Relaxed structures: TiV2Mo

Films of TiV2Mo with (110) faces were cut to different thicknesses. Each has the bulk's composition, and bare surfaces. The in-plane lattice was held at the bulk's, and all atoms relaxed.

The (110) surface of TiV2Mo (Fm-3m), 4.3 Å film, relaxed in r2SCAN:
8
Lattice="4.3555 0 0 0 6.1596 0 0 0 15.1586" pbc="T T F"
Ti 2.178 3.08 6.262
Mo 2.178 0 6.603
V 0 1.425 6.774
V 0 4.735 6.774
V 2.178 1.655 8.385
V 2.178 4.504 8.385
Mo 0 3.08 8.556
Ti 0 0 8.897

The (110) surface of TiV2Mo (Fm-3m), 4.3 Å film, relaxed in PBEsol:
8
Lattice="4.3173 0 0 0 6.1055 0 0 0 15.1586" pbc="T T F"
Ti 2.159 3.053 6.301
Mo 2.159 0 6.617
V 0 1.415 6.758
V 0 4.691 6.758
V 2.159 1.638 8.4
V 2.159 4.468 8.4
Mo 0 3.053 8.542
Ti 0 0 8.858

The (110) surface of TiV2Mo (Fm-3m), 6.5 Å film, relaxed in r2SCAN:
12
Lattice="4.3555 0 0 0 6.1596 0 0 0 17.3173" pbc="T T F"
Ti 2.178 3.08 6.401
Mo 2.178 0 6.612
V 0 1.515 6.619
V 0 4.645 6.619
Ti 0 0 8.659
V 2.178 1.539 8.659
Mo 0 3.08 8.659
V 2.178 4.62 8.659
Mo 2.178 0 10.706
V 0 1.515 10.698
V 0 4.645 10.698
Ti 2.178 3.08 10.917

The (110) surface of TiV2Mo (Fm-3m), 6.5 Å film, relaxed in PBEsol:
12
Lattice="4.3173 0 0 0 6.1055 0 0 0 17.3173" pbc="T T F"
Ti 2.159 3.053 6.419
Mo 2.159 0 6.61
V 0 1.496 6.631
V 0 4.61 6.631
Ti 0 0 8.659
V 2.159 1.53 8.659
Mo 0 3.053 8.659
V 2.159 4.576 8.659
Mo 2.159 0 10.707
V 0 1.496 10.687
V 0 4.61 10.687
Ti 2.159 3.053 10.898

The (110) surface of TiV2Mo (Fm-3m), 8.6 Å film, relaxed in r2SCAN:
16
Lattice="4.3555 0 0 0 6.1596 0 0 0 19.4759" pbc="T T F"
Ti 2.178 3.08 6.406
Mo 2.178 0 6.658
V 0 1.493 6.657
V 0 4.667 6.657
V 2.178 1.522 8.622
Mo 0 3.08 8.626
V 2.178 4.637 8.622
Ti 0 0 8.714
Ti 2.178 3.08 10.762
Mo 2.178 0 10.85
V 0 1.557 10.854
V 0 4.602 10.854
V 2.178 1.587 12.819
Mo 0 3.08 12.818
V 2.178 4.572 12.819
Ti 0 0 13.07

The (110) surface of TiV2Mo (Fm-3m), 8.6 Å film, relaxed in PBEsol:
16
Lattice="4.3173 0 0 0 6.1055 0 0 0 19.4759" pbc="T T F"
Ti 2.159 3.053 6.435
Mo 2.159 0 6.672
V 0 1.483 6.67
V 0 4.622 6.67
V 2.159 1.516 8.636
Mo 0 3.053 8.637
V 2.159 4.59 8.636
Ti 0 0 8.709
Mo 2.159 0 10.839
V 0 1.537 10.839
Ti 2.159 3.053 10.767
V 0 4.569 10.839
V 2.159 1.57 12.806
Mo 0 3.053 12.803
V 2.159 4.536 12.806
Ti 0 0 13.041
